Relaxed structures: MnFeTe2

Films of MnFeTe2 with (11-20) faces were cut to different thicknesses. Each has the bulk's composition, and bare surfaces. The in-plane lattice was held at the bulk's, and all atoms relaxed.

MnFeTe2 (P-3m1), spin-polarized, relaxed in PBE (VASP):
{"group": "P-3m1", "cell": {"a": 4.144, "c": 5.345}, "sites": [["Fe", "1a", 0, 0, 0], ["Mn", "1b", 0, 0, 0.5], ["Te", "2d", "1/3", "2/3", 0.2231]]}

The (11-20) surface of MnFeTe2 (P-3m1), 4.1 Å film, spin-polarized, relaxed in PBE (VASP):
8
Lattice="5.3411 0 0 0 7.1801 0 0 0 15.0729" pbc="T T F"
Te 4.141 1.795 5.959
Te 1.2 5.385 5.959
Fe 0 0 7.536
Mn 2.671 0 7.536
Fe 0 3.59 7.536
Mn 2.671 3.59 7.537
Te 1.2 1.795 9.114
Te 4.141 5.385 9.114

The (11-20) surface of MnFeTe2 (P-3m1), 6.2 Å film, spin-polarized, relaxed in PBE (VASP):
12
Lattice="5.3411 0 0 0 7.1801 0 0 0 17.1457" pbc="T T F"
Te 4.128 1.356 6.387
Te 1.213 5.824 6.387
Mn 2.671 3.59 6.62
Fe 0 3.59 6.921
Fe 0 0 8.573
Mn 2.671 0 8.573
Te 1.297 2.255 8.573
Te 4.044 4.925 8.573
Fe 0 3.59 10.225
Mn 2.671 3.59 10.525
Te 4.128 1.356 10.758
Te 1.213 5.824 10.758

The (11-20) surface of MnFeTe2 (P-3m1), 8.3 Å film, spin-polarized, relaxed in PBE (VASP):
16
Lattice="5.3411 0 0 0 7.1801 0 0 0 19.2186" pbc="T T F"
Te 4.129 1.351 6.28
Te 1.212 5.829 6.28
Fe 0 3.59 6.849
Mn 2.671 3.59 6.804
Mn 2.671 0 8.256
Fe 0 0 8.427
Te 1.251 2.343 8.758
Te 4.09 4.837 8.758
Te 4.09 1.247 10.461
Te 1.251 5.933 10.461
Fe 0 3.59 10.791
Mn 2.671 3.59 10.962
Fe 0 0 12.37
Mn 2.671 0 12.414
Te 1.212 2.239 12.939
Te 4.129 4.941 12.939
